Relaxed structures: Mg2Ta2Ir3

In Mg2Ta2Ir3, one Ir atom in 12 (11-fold site) was replaced by Ru, Ag or Pt. All runs used one cell of 28 atoms, in which the atoms and the lattice relaxed.

Mg2Ta2Ir3 (R-3m), relaxed in HSE06:
{"group": "R-3m", "cell": {"a": 4.427, "c": 21.632}, "sites": [["Ir", "3a", 0, 0, 0], ["Ir", "6c", 0, 0, 0.2623], ["Mg", "6c", 0, 0, 0.1326], ["Ta", "6c", 0, 0, 0.3834]]}

Mg2Ta2Ir3 (R-3m), relaxed in HISS:
{"group": "R-3m", "cell": {"a": 4.416, "c": 21.569}, "sites": [["Ir", "3a", 0, 0, 0], ["Ir", "6c", 0, 0, 0.2625], ["Mg", "6c", 0, 0, 0.1326], ["Ta", "6c", 0, 0, 0.3834]]}

Ru substituting for Ir (11-fold site) in Mg2Ta2Ir3 (R-3m), 1 in 12, relaxed in r2SCAN:
{"group": "R3m", "cell": {"a": 8.873, "c": 21.641}, "sites": [["Ir", "3a", 0, 0, 0.0004], ["Ir", "3a", 0, 0, 0.7388], ["Ir", "9b", 0.0005, 0.5003, 0.7386], ["Ir", "9b", 0.1667, 0.3334, 0.5949], ["Ir", "9b", 0.1669, 0.3338, 0.3334], ["Mg", "3a", 0, 0, 0.1323], ["Mg", "3a", 0, 0, 0.868], ["Mg", "9b", 0.0008, 0.5004, 0.1322], ["Mg", "9b", 0.1669, 0.3338, 0.2011], ["Ru", "3a", 0, 0, 0.2628], ["Ta", "3a", 0, 0, 0.381], ["Ta", "3a", 0, 0, 0.6173], ["Ta", "9b", 0.1669, 0.3338, 0.7162], ["Ta", "9b", 0.1678, 0.3357, 0.95]]}

Ru substituting for Ir (11-fold site) in Mg2Ta2Ir3 (R-3m), 1 in 12, relaxed in PBEsol:
{"group": "R3m", "cell": {"a": 8.842, "c": 21.578}, "sites": [["Ir", "3a", 0, 0, 0.0004], ["Ir", "3a", 0, 0, 0.7385], ["Ir", "9b", 0.0005, 0.5003, 0.7383], ["Ir", "9b", 0.1667, 0.3335, 0.5952], ["Ir", "9b", 0.1669, 0.3337, 0.3334], ["Mg", "3a", 0, 0, 0.1325], ["Mg", "3a", 0, 0, 0.868], ["Mg", "9b", 0.0009, 0.5004, 0.1323], ["Mg", "9b", 0.1668, 0.3336, 0.2011], ["Ru", "3a", 0, 0, 0.2629], ["Ta", "3a", 0, 0, 0.381], ["Ta", "3a", 0, 0, 0.6172], ["Ta", "9b", 0.1669, 0.3338, 0.7163], ["Ta", "9b", 0.1679, 0.3358, 0.95]]}

Ru substituting for Ir (11-fold site) in Mg2Ta2Ir3 (R-3m), 1 in 12, relaxed in HSE06:
{"group": "R3m", "cell": {"a": 8.858, "c": 21.573}, "sites": [["Ir", "3a", 0, 0, 0.0006], ["Ir", "3a", 0, 0, 0.7382], ["Ir", "9b", 0.0005, 0.5003, 0.7379], ["Ir", "9b", 0.1667, 0.3334, 0.5957], ["Ir", "9b", 0.1669, 0.3339, 0.3334], ["Mg", "3a", 0, 0, 0.1326], ["Mg", "3a", 0, 0, 0.8678], ["Mg", "9b", 0.001, 0.5005, 0.1325], ["Mg", "9b", 0.167, 0.3341, 0.2009], ["Ru", "3a", 0, 0, 0.2631], ["Ta", "3a", 0, 0, 0.3809], ["Ta", "3a", 0, 0, 0.6171], ["Ta", "9b", 0.1669, 0.3338, 0.7167], ["Ta", "9b", 0.1679, 0.3358, 0.9496]]}

Ru substituting for Ir (11-fold site) in Mg2Ta2Ir3 (R-3m), 1 in 12, relaxed in HISS:
{"group": "R3m", "cell": {"a": 8.837, "c": 21.5}, "sites": [["Ir", "3a", 0, 0, 0.0007], ["Ir", "3a", 0, 0, 0.738], ["Ir", "9b", 0.0004, 0.5002, 0.7377], ["Ir", "9b", 0.1667, 0.3334, 0.5959], ["Ir", "9b", 0.167, 0.334, 0.3334], ["Mg", "3a", 0, 0, 0.1325], ["Mg", "3a", 0, 0, 0.8679], ["Mg", "9b", 0.0011, 0.5006, 0.1325], ["Mg", "9b", 0.1673, 0.3346, 0.201], ["Ru", "3a", 0, 0, 0.2629], ["Ta", "3a", 0, 0, 0.3808], ["Ta", "3a", 0, 0, 0.617], ["Ta", "9b", 0.1668, 0.3337, 0.7168], ["Ta", "9b", 0.1678, 0.3357, 0.9496]]}

Ag substituting for Ir (11-fold site) in Mg2Ta2Ir3 (R-3m), 1 in 12, relaxed in r2SCAN:
{"group": "R3m", "cell": {"a": 8.87, "c": 21.951}, "sites": [["Ag", "3a", 0, 0, 0.2538], ["Ir", "3a", 0, 0, 0.7379], ["Ir", "3a", 0, 0, 0.9987], ["Ir", "9b", 0.0017, 0.5009, 0.7389], ["Ir", "9b", 0.0018, 0.5009, 0.2622], ["Ir", "9b", 0.0078, 0.5039, 0.9992], ["Mg", "3a", 0, 0, 0.1284], ["Mg", "3a", 0, 0, 0.8675], ["Mg", "9b", 0.1675, 0.3349, 0.4656], ["Mg", "9b", 0.1716, 0.3431, 0.2007], ["Ta", "3a", 0, 0, 0.3845], ["Ta", "3a", 0, 0, 0.6182], ["Ta", "9b", 0.003, 0.5015, 0.3835], ["Ta", "9b", 0.0081, 0.5041, 0.6201]]}

Ag substituting for Ir (11-fold site) in Mg2Ta2Ir3 (R-3m), 1 in 12, relaxed in PBEsol:
{"group": "R3m", "cell": {"a": 8.843, "c": 21.856}, "sites": [["Ag", "3a", 0, 0, 0.2541], ["Ir", "3a", 0, 0, 0.7376], ["Ir", "3a", 0, 0, 0.9988], ["Ir", "9b", 0.0018, 0.5009, 0.7386], ["Ir", "9b", 0.002, 0.501, 0.2626], ["Ir", "9b", 0.008, 0.504, 0.9992], ["Mg", "3a", 0, 0, 0.1287], ["Mg", "3a", 0, 0, 0.8675], ["Mg", "9b", 0.1673, 0.3345, 0.4657], ["Mg", "9b", 0.1712, 0.3423, 0.2007], ["Ta", "3a", 0, 0, 0.3843], ["Ta", "3a", 0, 0, 0.6181], ["Ta", "9b", 0.003, 0.5015, 0.3835], ["Ta", "9b", 0.0079, 0.5039, 0.6199]]}

Ag substituting for Ir (11-fold site) in Mg2Ta2Ir3 (R-3m), 1 in 12, relaxed in HSE06:
{"group": "R3m", "cell": {"a": 8.849, "c": 21.959}, "sites": [["Ag", "3a", 0, 0, 0.2552], ["Ir", "3a", 0, 0, 0.7373], ["Ir", "3a", 0, 0, 0.9985], ["Ir", "9b", 0.0012, 0.5006, 0.7379], ["Ir", "9b", 0.0015, 0.5007, 0.2629], ["Ir", "9b", 0.0061, 0.503, 0.9993], ["Mg", "3a", 0, 0, 0.1286], ["Mg", "3a", 0, 0, 0.8672], ["Mg", "9b", 0.168, 0.3361, 0.4659], ["Mg", "9b", 0.1725, 0.345, 0.2003], ["Ta", "3a", 0, 0, 0.3852], ["Ta", "3a", 0, 0, 0.6181], ["Ta", "9b", 0.0029, 0.5015, 0.3837], ["Ta", "9b", 0.0084, 0.5042, 0.6198]]}

Ag substituting for Ir (11-fold site) in Mg2Ta2Ir3 (R-3m), 1 in 12, relaxed in HISS:
{"group": "R3m", "cell": {"a": 8.822, "c": 21.927}, "sites": [["Ag", "3a", 0, 0, 0.2562], ["Ir", "3a", 0, 0, 0.7372], ["Ir", "3a", 0, 0, 0.9988], ["Ir", "9b", 0.0007, 0.5004, 0.7376], ["Ir", "9b", 0.0009, 0.5005, 0.2631], ["Ir", "9b", 0.0049, 0.5024, 0.9993], ["Mg", "3a", 0, 0, 0.1287], ["Mg", "3a", 0, 0, 0.8673], ["Mg", "9b", 0.1684, 0.3368, 0.4659], ["Mg", "9b", 0.1732, 0.3463, 0.2001], ["Ta", "3a", 0, 0, 0.3855], ["Ta", "3a", 0, 0, 0.6181], ["Ta", "9b", 0.0028, 0.5014, 0.3838], ["Ta", "9b", 0.0085, 0.5042, 0.6197]]}

Pt substituting for Ir (11-fold site) in Mg2Ta2Ir3 (R-3m), 1 in 12, relaxed in r2SCAN:
{"group": "R3m", "cell": {"a": 8.863, "c": 21.803}, "sites": [["Ir", "3a", 0, 0, 0.7382], ["Ir", "3a", 0, 0, 0.9993], ["Ir", "9b", 0.0002, 0.5001, 0.7385], ["Ir", "9b", 0.0004, 0.5002, 0.2616], ["Ir", "9b", 0.0022, 0.5011, 0.9997], ["Mg", "3a", 0, 0, 0.1313], ["Mg", "3a", 0, 0, 0.8676], ["Mg", "9b", 0.1671, 0.3343, 0.4657], ["Mg", "9b", 0.1681, 0.3362, 0.2009], ["Pt", "3a", 0, 0, 0.259], ["Ta", "3a", 0, 0, 0.3845], ["Ta", "3a", 0, 0, 0.6173], ["Ta", "9b", 0.0011, 0.5006, 0.3831], ["Ta", "9b", 0.0032, 0.5016, 0.6181]]}

Pt substituting for Ir (11-fold site) in Mg2Ta2Ir3 (R-3m), 1 in 12, relaxed in PBEsol:
{"group": "R3m", "cell": {"a": 8.836, "c": 21.718}, "sites": [["Ir", "3a", 0, 0, 0.7379], ["Ir", "3a", 0, 0, 0.9993], ["Ir", "9b", 0.0002, 0.5001, 0.7381], ["Ir", "9b", 0.0005, 0.5002, 0.262], ["Ir", "9b", 0.0022, 0.5011, 0.9997], ["Mg", "3a", 0, 0, 0.1315], ["Mg", "3a", 0, 0, 0.8675], ["Mg", "9b", 0.1671, 0.3343, 0.4658], ["Mg", "9b", 0.168, 0.3361, 0.2008], ["Pt", "3a", 0, 0, 0.2595], ["Ta", "3a", 0, 0, 0.3845], ["Ta", "3a", 0, 0, 0.6172], ["Ta", "9b", 0.0011, 0.5005, 0.3832], ["Ta", "9b", 0.0031, 0.5016, 0.6179]]}

Pt substituting for Ir (11-fold site) in Mg2Ta2Ir3 (R-3m), 1 in 12, relaxed in HSE06:
{"group": "R3m", "cell": {"a": 8.845, "c": 21.769}, "sites": [["Ir", "3a", 0, 0, 0.7375], ["Ir", "3a", 0, 0, 0.9993], ["Ir", "9b", 0.0001, 0.5, 0.7376], ["Ir", "9b", 0.0003, 0.5001, 0.2624], ["Ir", "9b", 0.0018, 0.5009, 0.9997], ["Mg", "3a", 0, 0, 0.1316], ["Mg", "3a", 0, 0, 0.8672], ["Mg", "9b", 0.1673, 0.3347, 0.4661], ["Mg", "9b", 0.1684, 0.3368, 0.2005], ["Pt", "3a", 0, 0, 0.2602], ["Ta", "3a", 0, 0, 0.385], ["Ta", "3a", 0, 0, 0.6169], ["Ta", "9b", 0.0011, 0.5005, 0.3834], ["Ta", "9b", 0.0033, 0.5017, 0.6177]]}

Pt substituting for Ir (11-fold site) in Mg2Ta2Ir3 (R-3m), 1 in 12, relaxed in HISS:
{"group": "R3m", "cell": {"a": 8.819, "c": 21.724}, "sites": [["Ir", "3a", 0, 0, 0.7373], ["Ir", "3a", 0, 0, 0.9993], ["Ir", "9b", 0.0001, 0.5, 0.7374], ["Ir", "9b", 0.0002, 0.5001, 0.2626], ["Ir", "9b", 0.0017, 0.5009, 0.9998], ["Mg", "3a", 0, 0, 0.1316], ["Mg", "3a", 0, 0, 0.8672], ["Mg", "9b", 0.1675, 0.3349, 0.466], ["Mg", "9b", 0.1686, 0.3373, 0.2004], ["Pt", "3a", 0, 0, 0.2607], ["Ta", "3a", 0, 0, 0.3851], ["Ta", "3a", 0, 0, 0.6169], ["Ta", "9b", 0.001, 0.5005, 0.3835], ["Ta", "9b", 0.0033, 0.5017, 0.6176]]}
